Relaxed structures: Na2Mn2AsSb

In Na2Mn2AsSb, one Na atom in 8 (9-fold site) was replaced by Mg, Zr or Pb. All runs used one cell of 24 atoms, in which the atoms and the lattice relaxed.

Mg substituting for Na (9-fold site) in Na2Mn2AsSb (P4mm), 1 in 8, spin-polarized, relaxed in PBEsol (VASP):
24
Lattice="-4.1558 4.1538 0 -4.1558 -4.1538 0 4.1558 0 14.1976" pbc="T T T"
Mn -4.156 -2.115 0.185
Mn -6.27 0 0.184
Mn -2.041 0 0.184
Mn -4.156 2.115 0.185
As -2.078 -2.077 1.583
As -2.078 2.077 1.583
Mg 0 0 2.26
Na -4.156 0 2.484
Na -2.078 -2.077 4.533
Na -2.078 2.077 4.533
Sb 0 0 5.377
Sb -4.156 0 5.567
Mn 0 -2.026 7.13
Mn -2.027 0 7.129
Mn 2.027 0 7.129
Mn 0 2.026 7.13
As -2.078 -2.077 8.517
As -2.078 2.077 8.517
Na -4.156 0 9.479
Na 0 0 9.551
Na -2.078 -2.077 11.64
Na -2.078 2.077 11.64
Sb -4.156 0 12.677
Sb 0 0 12.778

Zr substituting for Na (9-fold site) in Na2Mn2AsSb (P4mm), 1 in 8, spin-polarized, relaxed in PBEsol (VASP):
24
Lattice="-4.1149 4.0961 0 -4.1149 -4.0961 0 4.1149 0 14.2375" pbc="T T T"
Mn -4.115 -2.037 0.221
Mn -6.142 0 0.184
Mn -2.088 0 0.184
Mn -4.115 2.037 0.221
As -2.057 -2.048 1.598
As -2.057 2.048 1.598
Zr 0 0 2.076
Na -4.115 0 2.539
Na -2.057 -2.048 4.524
Na -2.057 2.048 4.524
Sb 0 0 5.317
Sb -4.115 0 5.602
Mn -1.985 0 7.144
Mn 1.985 0 7.144
Mn 0 -1.974 7.151
Mn 0 1.974 7.151
As -2.057 -2.048 8.558
As -2.057 2.048 8.558
Na -4.115 0 9.529
Na 0 0 9.59
Na -2.057 -2.048 11.692
Na -2.057 2.048 11.692
Sb -4.115 0 12.817
Sb 0 0 12.76

Pb substituting for Na (9-fold site) in Na2Mn2AsSb (P4mm), 1 in 8, spin-polarized, relaxed in PBEsol (VASP):
24
Lattice="-4.1662 4.1663 0 -4.1662 -4.1663 0 4.1662 0 14.6928" pbc="T T T"
Mn -4.166 -2.111 0.058
Mn -6.277 0 0.058
Mn -2.056 0 0.058
Mn -4.166 2.111 0.058
As -2.083 -2.083 1.441
As -2.083 2.083 1.441
Pb 0 0 2.334
Na -4.166 0 2.511
Na -2.083 -2.083 4.729
Na -2.083 2.083 4.729
Sb -4.166 0 5.803
Sb 0 0 5.929
Mn 0 -2.11 7.511
Mn -2.11 0 7.511
Mn 2.11 0 7.511
Mn 0 2.11 7.511
As -2.083 -2.083 8.898
As -2.083 2.083 8.898
Na -4.166 0 9.882
Na 0 0 9.87
Na -2.083 -2.083 11.994
Na -2.083 2.083 11.994
Sb -4.166 0 13.056
Sb 0 0 13.142
